Magnetic moments of Mg2Mn2OF6 (Fd-3m)

The starting structure is that of Hg2Ni2OF6 (Fd-3m), with Hg replaced by Mn, and Ni replaced by Mg.

VASP relaxed the atoms and the lattice in PBE+U, with PBE PAW potentials (O, F, Mg, Mn_pv), a 520 eV cutoff, Gaussian smearing of 0.05 eV, U = 3.9 eV on Mn d and 4×4×4 k-points along the computed cell's own vectors. r2SCAN was run once at that geometry, with no U, from the same starting spins. The spins are collinear and spin–orbit coupling is left out, so no moment has an orbital part. An atom's moment is the part within a sphere round it, so the atoms' moments needn't add up to the cell's. In a test, such moments on V to Ni lay typically 0.2 to 0.4 μB from measured ordered moments. In a test, a search of spin orders like the one below ended with antiparallel spins for three in four known antiferromagnets, and with parallel ones for seven in eight ferromagnets.

Computing times, on virtual CPUs of a shared server
Method | k-points | Work | Runs | Total CPU time
PBE+U (VASP) | 4×4×4 | 1 cell of 22 atoms, relaxed | 6 | 1.8 h
r2SCAN (VASP) | 4×4×4 | 1 cell of 22 atoms, fixed geometry | 1 | 42 min
A total includes any relaxation, mostly from another method's geometry, and further runs for band edges, spin states, other properties or references, whose cells and meshes can differ.

The PBE+U formation energy is against the pure elements, each relaxed by the same method but with no U on Mn. It includes the fitted corrections of Wang et al. (2021) that the Materials Project uses: −0.687 eV for each O, −0.462 eV for each F and −1.668 eV for each Mn. In a test on known compounds, such values lay typically 0.05 eV per atom from measured enthalpies, and over 0.18 in one case of ten. It doesn't show whether the crystal is stable against other compounds.

Net spin moment of the 22-atom cell: PBE+U gives 0.00 μB, r2SCAN gives 0.00 μB
Formation energy: PBE+U gives −3.222 eV/atom
Volume: PBE+U gives 11.76 Å³ per atom

In PBE+U the state given has antiparallel spins that cancel, and a gap at the computed k-points. Its spins started with sizes of 5 μB on Mn. The crystal was first relaxed from a start with parallel spins, and two other patterns of signs were then tried at that geometry. The lower lay 9 meV per atom of Mn below the first state, so it was relaxed in its turn and is the one given. The first had parallel spins, with a net moment of 20.00 μB for this cell. So small a difference leaves the true order open. The relaxation kept the symmetry of the atoms and their starting spins. Any distortions of under 0.02 Å were then averaged out.

The crystal is cubic (Fd-3m). Its 22-atom cell in fractional coordinates:
a, b, c = 7.152, 7.152, 7.152 Å; α, β, γ = 60°, 60°, 60°
O 0.25 0.25 0.25
O 0 0 0
F 0.7044 0.2956 0.7044
F 0.9544 0.9544 0.5456
F 0.5456 0.5456 0.9544
F 0.9544 0.5456 0.9544
F 0.9544 0.5456 0.5456
F 0.5456 0.9544 0.9544
F 0.2956 0.7044 0.7044
F 0.2956 0.2956 0.7044
F 0.7044 0.7044 0.2956
F 0.7044 0.2956 0.2956
F 0.5456 0.9544 0.5456
F 0.2956 0.7044 0.2956
Mg 0.125 0.625 0.625
Mg 0.625 0.125 0.625
Mg 0.625 0.625 0.125
Mg 0.625 0.625 0.625
Mn 0.125 0.125 0.625
Mn 0.125 0.125 0.125
Mn 0.625 0.125 0.125
Mn 0.125 0.625 0.125

Spin moments in μB, in the same order of atoms:
PBE+U: 0.00 0.00 0.00 0.02 −0.02 0.00 0.00 0.00 0.00 0.02 −0.02 0.00 0.00 0.00 0.00 0.00 0.00 0.00 4.68 4.68 −4.68 −4.68
r2SCAN: 0.00 0.00 0.00 0.02 −0.02 0.00 0.00 0.00 0.00 0.02 −0.02 0.00 0.00 0.00 0.00 0.00 0.00 0.00 4.62 4.62 −4.62 −4.62